Relaxed structures: TaW5Mo2

In TaW5Mo2, every Mo atom was replaced by Ti or Nb. Each began in the structure of TaW5Mo2, and the atoms and the lattice relaxed within its symmetry.

TaW5Mo2 (I4/mmm), relaxed in LDA (VASP):
{"group": "I4/mmm", "cell": {"a": 6.285, "c": 6.286}, "sites": [["Mo", "4c", 0, 0.5, 0], ["Ta", "2a", 0, 0, 0], ["W", "2b", 0, 0, 0.5], ["W", "8f", 0.25, 0.25, 0.25]]}

TaW5Mo2 (I4/mmm), relaxed in SCAN+rVV10 (VASP):
{"group": "I4/mmm", "cell": {"a": 6.318, "c": 6.318}, "sites": [["Mo", "4c", 0, 0.5, 0], ["Ta", "2a", 0, 0, 0], ["W", "2b", 0, 0, 0.5], ["W", "8f", 0.25, 0.25, 0.25]]}

TaW5Mo2 (I4/mmm), relaxed in HSE06 (our DFT code):
{"group": "I4/mmm", "cell": {"a": 6.339, "c": 6.336}, "sites": [["Mo", "4c", 0, 0.5, 0], ["Ta", "2a", 0, 0, 0], ["W", "2b", 0, 0, 0.5], ["W", "8f", 0.25, 0.25, 0.25]]}

TaW5Mo2 (I4/mmm), relaxed in AM05 (SIESTA):
{"group": "I4/mmm", "cell": {"a": 6.325, "c": 6.325}, "sites": [["Mo", "4c", 0, 0.5, 0], ["Ta", "2a", 0, 0, 0], ["W", "2b", 0, 0, 0.5], ["W", "8f", 0.25, 0.25, 0.25]]}

TaW5Ti2 (I4/mmm), relaxed in PBEsol (our DFT code):
{"group": "I4/mmm", "cell": {"a": 6.328, "c": 6.301}, "sites": [["Ta", "2a", 0, 0, 0], ["Ti", "4c", 0, 0.5, 0], ["W", "2b", 0, 0, 0.5], ["W", "8f", 0.25, 0.25, 0.25]]}

TaW5Ti2 (I4/mmm), relaxed in SCAN+rVV10 (VASP):
{"group": "I4/mmm", "cell": {"a": 6.324, "c": 6.29}, "sites": [["Ta", "2a", 0, 0, 0], ["Ti", "4c", 0, 0.5, 0], ["W", "2b", 0, 0, 0.5], ["W", "8f", 0.25, 0.25, 0.25]]}

TaW5Ti2 (I4/mmm), relaxed in r2SCAN+SOC (our DFT code):
{"group": "I4/mmm", "cell": {"a": 6.377, "c": 6.321}, "sites": [["Ta", "2a", 0, 0, 0], ["Ti", "4c", 0, 0.5, 0], ["W", "2b", 0, 0, 0.5], ["W", "8f", 0.25, 0.25, 0.25]]}

TaW5Ti2 (I4/mmm), relaxed in HSE06 (our DFT code):
{"group": "I4/mmm", "cell": {"a": 6.355, "c": 6.345}, "sites": [["Ta", "2a", 0, 0, 0], ["Ti", "4c", 0, 0.5, 0], ["W", "2b", 0, 0, 0.5], ["W", "8f", 0.25, 0.25, 0.25]]}

TaW5Nb2 (I4/mmm), relaxed in PBEsol (our DFT code):
{"group": "I4/mmm", "cell": {"a": 6.385, "c": 6.385}, "sites": [["Nb", "4c", 0, 0.5, 0], ["Ta", "2a", 0, 0, 0], ["W", "2b", 0, 0, 0.5], ["W", "8f", 0.25, 0.25, 0.25]]}

TaW5Nb2 (I4/mmm), relaxed in LDA (VASP):
{"group": "I4/mmm", "cell": {"a": 6.356, "c": 6.354}, "sites": [["Nb", "4c", 0, 0.5, 0], ["Ta", "2a", 0, 0, 0], ["W", "2b", 0, 0, 0.5], ["W", "8f", 0.25, 0.25, 0.25]]}

TaW5Nb2 (I4/mmm), relaxed in SCAN+rVV10 (VASP):
{"group": "I4/mmm", "cell": {"a": 6.381, "c": 6.381}, "sites": [["Nb", "4c", 0, 0.5, 0], ["Ta", "2a", 0, 0, 0], ["W", "2b", 0, 0, 0.5], ["W", "8f", 0.25, 0.25, 0.25]]}

TaW5Nb2 (I4/mmm), relaxed in r2SCAN+SOC (our DFT code):
{"group": "I4/mmm", "cell": {"a": 6.424, "c": 6.423}, "sites": [["Nb", "4c", 0, 0.5, 0], ["Ta", "2a", 0, 0, 0], ["W", "2b", 0, 0, 0.5], ["W", "8f", 0.25, 0.25, 0.25]]}

TaW5Nb2 (I4/mmm), relaxed in HSE06 (our DFT code):
{"group": "I4/mmm", "cell": {"a": 6.408, "c": 6.4}, "sites": [["Nb", "4c", 0, 0.5, 0], ["Ta", "2a", 0, 0, 0], ["W", "2b", 0, 0, 0.5], ["W", "8f", 0.25, 0.25, 0.25]]}

TaW5Nb2 (I4/mmm), relaxed in AM05 (SIESTA):
{"group": "I4/mmm", "cell": {"a": 6.388, "c": 6.388}, "sites": [["Nb", "4c", 0, 0.5, 0], ["Ta", "2a", 0, 0, 0], ["W", "2b", 0, 0, 0.5], ["W", "8f", 0.25, 0.25, 0.25]]}

TaW5Nb2 (I4/mmm), held on the lattice of TaW5Mo2, relaxed in r2SCAN (our DFT code):
{"group": "I4/mmm", "cell": {"a": 6.356, "c": 6.356}, "sites": [["Nb", "4c", 0, 0.5, 0], ["Ta", "2a", 0, 0, 0], ["W", "2b", 0, 0, 0.5], ["W", "8f", 0.25, 0.25, 0.25]]}

TaW5Nb2 (I4/mmm), held on the lattice of TaW5Mo2, relaxed in PBEsol (our DFT code):
{"group": "I4/mmm", "cell": {"a": 6.322, "c": 6.322}, "sites": [["Nb", "4c", 0, 0.5, 0], ["Ta", "2a", 0, 0, 0], ["W", "2b", 0, 0, 0.5], ["W", "8f", 0.25, 0.25, 0.25]]}

TaW5Nb2 (I4/mmm), held on the lattice of TaW5Mo2, relaxed in SCAN+rVV10 (VASP):
{"group": "I4/mmm", "cell": {"a": 6.317, "c": 6.317}, "sites": [["Nb", "4c", 0, 0.5, 0], ["Ta", "2a", 0, 0, 0], ["W", "2b", 0, 0, 0.5], ["W", "8f", 0.25, 0.25, 0.25]]}

TaW5Nb2 (I4/mmm), held on the lattice of TaW5Mo2, relaxed in r2SCAN+SOC (our DFT code):
{"group": "I4/mmm", "cell": {"a": 6.357, "c": 6.356}, "sites": [["Nb", "4c", 0, 0.5, 0], ["Ta", "2a", 0, 0, 0], ["W", "2b", 0, 0, 0.5], ["W", "8f", 0.25, 0.25, 0.25]]}

TaW5Nb2 (I4/mmm), held on the lattice of TaW5Mo2, relaxed in HSE06 (our DFT code):
{"group": "I4/mmm", "cell": {"a": 6.339, "c": 6.336}, "sites": [["Nb", "4c", 0, 0.5, 0], ["Ta", "2a", 0, 0, 0], ["W", "2b", 0, 0, 0.5], ["W", "8f", 0.25, 0.25, 0.25]]}
